Relaxed structures: InAlSb2

The crystal structure of InAlSb2 was changed from P-4m2 to I-42d or R3m. The composition was held, and the atoms and the lattice relaxed within each structure's symmetry.

InAlSb2 (P-4m2), relaxed in MS1 (VASP):
{"group": "P-4m2", "cell": {"a": 4.506, "c": 6.368}, "sites": [["Al", "1c", 0.5, 0.5, 0.5], ["In", "1a", 0, 0, 0], ["Sb", "2g", 0, 0.5, 0.2651]]}

InAlSb2 (I-42d), relaxed in r2SCAN (VASP):
{"group": "I-42d", "cell": {"a": 6.367, "c": 12.7}, "sites": [["Al", "4b", 0, 0, 0.5], ["In", "4a", 0, 0, 0], ["Sb", "8d", 0.229, 0.75, 0.625]]}

InAlSb2 (R3m), relaxed in MS1 (VASP):
{"group": "R3m", "cell": {"a": 4.507, "c": 22.071}, "sites": [["Al", "3a", 0, 0, 0.5008], ["In", "3a", 0, 0, 0.0002], ["Sb", "3a", 0, 0, 0.3794], ["Sb", "3a", 0, 0, 0.8718]]}
